Relaxed structures: Mo3Ru6Ni

A uniaxial stress strained Mo3Ru6Ni along [1-100]. Positive strain is tensile. The atoms and the rest of the lattice relaxed, so that the only stress is the imposed one.

Mo3Ru6Ni (P3m1), relaxed in PBEsol:
{"group": "P3m1", "cell": {"a": 2.713, "c": 21.53}, "sites": [["Mo", "1b", "1/3", "2/3", 0.4612], ["Mo", "1c", "2/3", "1/3", 0.3471], ["Mo", "1c", "2/3", "1/3", 0.9469], ["Ni", "1b", "1/3", "2/3", 0.654], ["Ru", "1b", "1/3", "2/3", 0.0488], ["Ru", "1b", "1/3", "2/3", 0.2461], ["Ru", "1b", "1/3", "2/3", 0.8431], ["Ru", "1c", "2/3", "1/3", 0.1471], ["Ru", "1c", "2/3", "1/3", 0.5591], ["Ru", "1c", "2/3", "1/3", 0.7466]]}

Mo3Ru6Ni (P3m1), +0.5% uniaxial strain along [1-100], relaxed in PBEsol:
{"group": "Cm", "cell": {"a": 4.723, "b": 2.707, "c": 21.512, "beta": 90.29}, "sites": [["Mo", "2a", 0.1561, 0.5, 0.6528], ["Mo", "2a", 0.1642, 0.5, 0.0531], ["Mo", "2a", 0.3442, 0, 0.5389], ["Ni", "2a", 0.3395, 0, 0.346], ["Ru", "2a", 0.1608, 0.5, 0.8529], ["Ru", "2a", 0.17, 0.5, 0.2534], ["Ru", "2a", 0.1743, 0.5, 0.4409], ["Ru", "2a", 0.3249, 0, 0.7539], ["Ru", "2a", 0.3302, 0, 0.9512], ["Ru", "2a", 0.3358, 0, 0.1569]]}

Mo3Ru6Ni (P3m1), +1% uniaxial strain along [1-100], relaxed in PBEsol:
{"group": "Cm", "cell": {"a": 4.747, "b": 2.701, "c": 21.492, "beta": 90.37}, "sites": [["Mo", "2a", 0.1529, 0.5, 0.6528], ["Mo", "2a", 0.1628, 0.5, 0.0532], ["Mo", "2a", 0.347, 0, 0.5389], ["Ni", "2a", 0.3415, 0, 0.346], ["Ru", "2a", 0.1591, 0.5, 0.8529], ["Ru", "2a", 0.1708, 0.5, 0.2535], ["Ru", "2a", 0.1758, 0.5, 0.4409], ["Ru", "2a", 0.3232, 0, 0.7538], ["Ru", "2a", 0.3296, 0, 0.9512], ["Ru", "2a", 0.3374, 0, 0.1569]]}

Mo3Ru6Ni (P3m1), +1.5% uniaxial strain along [1-100], relaxed in PBEsol:
{"group": "Cm", "cell": {"a": 4.77, "b": 2.695, "c": 21.471, "beta": 90.42}, "sites": [["Mo", "2a", 0.1507, 0.5, 0.6527], ["Mo", "2a", 0.1617, 0.5, 0.0532], ["Mo", "2a", 0.3488, 0, 0.5389], ["Ni", "2a", 0.3427, 0, 0.3461], ["Ru", "2a", 0.1582, 0.5, 0.8529], ["Ru", "2a", 0.1709, 0.5, 0.2535], ["Ru", "2a", 0.1764, 0.5, 0.4409], ["Ru", "2a", 0.3226, 0, 0.7538], ["Ru", "2a", 0.3296, 0, 0.9512], ["Ru", "2a", 0.3383, 0, 0.1569]]}

Mo3Ru6Ni (P3m1), +1.5% uniaxial strain along [1-100], other dimensions held, relaxed in PBEsol:
{"group": "Cm", "cell": {"a": 4.77, "b": 2.713, "c": 21.53, "beta": 90.0}, "sites": [["Mo", "2a", 0.1601, 0.5, 0.653], ["Mo", "2a", 0.1635, 0.5, 0.0531], ["Mo", "2a", 0.3399, 0, 0.5388], ["Ni", "2a", 0.3371, 0, 0.3459], ["Ru", "2a", 0.1633, 0.5, 0.853], ["Ru", "2a", 0.1676, 0.5, 0.2533], ["Ru", "2a", 0.1705, 0.5, 0.441], ["Ru", "2a", 0.3302, 0, 0.7539], ["Ru", "2a", 0.3317, 0, 0.9512], ["Ru", "2a", 0.3361, 0, 0.1568]]}
